Monoclinic CaMg3H4P4 from first principles

CaMg3H4P4 was derived from MgHN (Ama2) by replacing 25% of the Mg by Ca in an ordered pattern, then replacing N by P.

PBEsol: plane-wave DFT (our DFT code), gave the structure
r2SCANh: hybrid DFT (VASP), at the PBEsol geometry
MACE-MPA-0: machine-learned potential, relaxed for itself

Computing times, on virtual CPUs of a shared AMD EPYC server
Method | k-points | One run
PBEsol (our DFT code) | 5×4×4 | 30 s on 1 CPU
r2SCAN (VASP) | 5×4×4 | not given
r2SCANh (VASP) | 3×3×2 | not given
MACE-MPA-0 | n/a | under 1 s on 1 CPU
One run is the wall time to compute the 12-atom cell from scratch, at fixed geometry with those k-points, plus any analysis of its bands, orbitals and charges, which differs between methods.

The cell's proportions changed by 30% as it relaxed. The formation energy's elemental references include orthorhombic P. r2SCANh is a global hybrid on r2SCAN.

Property | Method and value
Band gap (eV) | PBEsol gives 1.51, r2SCANh gives 2.52
Formation energy (eV/atom) | PBEsol gives −0.408, MACE-MPA-0 gives −0.419
Volume per atom (Å³) | PBEsol gives 17.12, MACE-MPA-0 gives 18.34
Mean static permittivity | PBEsol gives 12.4
Bulk modulus (GPa) | PBEsol gives 25, MACE-MPA-0 gives 22
Harmonic-mean electron mass (m_e) | PBEsol gives 0.474

In PBEsol the gap is direct; the valence edge is mainly P p. The hybrid HSE06 in our DFT code has no result, as it relaxes the crystal to another structure. The hybrid HSE06 in the program VASP has no result, as it relaxes the crystal to another structure.

At 0 K, PBEsol finds no imaginary vibration at the zone centre.

Monoclinic, P2 (No. 3), with a = 6.413 Å, b = 4.685 Å, c = 6.872 Å, β = 95.6°
H 2e (0.077, 1/2, 0.257), 2e (0.570, 0.005, 0.249)
P 2e (0.224, 0.265, 0.245), 2e (0.709, 0.761, 0.270)
Ca 1a (0, 0.850, 0)
Mg 1c (1/2, 0.454, 0), 1b (0, 0.009, 1/2), 1d (1/2, 0.480, 1/2)